Relaxed structures: LuCrO3

Biaxial strain was applied to LuCrO3 in the (001) plane. Positive strain is tensile. Indices refer to the conventional cell of the ordered crystal (Pnma). The atoms and the rest of the lattice relaxed, so that the only stress is the imposed one.

LuCrO3 (Pnma), spin-polarized, not the ground state, relaxed in PBEsol:
{"group": "Pnma", "cell": {"a": 5.494, "b": 7.426, "c": 5.123}, "sites": [["Cr", "4b", 0, 0, 0.5], ["Lu", "4c", 0.0749, 0.25, 0.9771], ["O", "4c", 0.0426, 0.75, 0.6191], ["O", "8d", 0.1945, 0.5597, 0.1878]]}

LuCrO3 (Pnma), +1% biaxial strain in the (001) plane, spin-polarized, not the ground state, relaxed in PBEsol:
{"group": "Pnma", "cell": {"a": 5.549, "b": 7.5, "c": 5.074}, "sites": [["Cr", "4b", 0, 0, 0.5], ["Lu", "4c", 0.0764, 0.25, 0.9748], ["O", "4c", 0.0432, 0.75, 0.6182], ["O", "8d", 0.1947, 0.5604, 0.1864]]}

LuCrO3 (Pnma), +2% biaxial strain in the (001) plane, spin-polarized, not the ground state, relaxed in PBEsol:
{"group": "Pnma", "cell": {"a": 5.604, "b": 7.574, "c": 5.026}, "sites": [["Cr", "4b", 0, 0, 0.5], ["Lu", "4c", 0.0779, 0.25, 0.9725], ["O", "4c", 0.0437, 0.75, 0.6171], ["O", "8d", 0.1949, 0.5611, 0.1851]]}

LuCrO3 (Pnma), +3% biaxial strain in the (001) plane, spin-polarized, not the ground state, relaxed in PBEsol:
{"group": "Pnma", "cell": {"a": 5.659, "b": 7.649, "c": 4.979}, "sites": [["Cr", "4b", 0, 0, 0.5], ["Lu", "4c", 0.0792, 0.25, 0.9701], ["O", "4c", 0.0441, 0.75, 0.6161], ["O", "8d", 0.1952, 0.5619, 0.184]]}

LuCrO3 (Pnma), +3% biaxial strain in the (001) plane, other dimensions held, spin-polarized, not the ground state, relaxed in PBEsol:
{"group": "Pnma", "cell": {"a": 5.659, "b": 7.649, "c": 5.123}, "sites": [["Cr", "4b", 0, 0, 0.5], ["Lu", "4c", 0.076, 0.25, 0.9734], ["O", "4c", 0.0461, 0.75, 0.6192], ["O", "8d", 0.1961, 0.5624, 0.189]]}
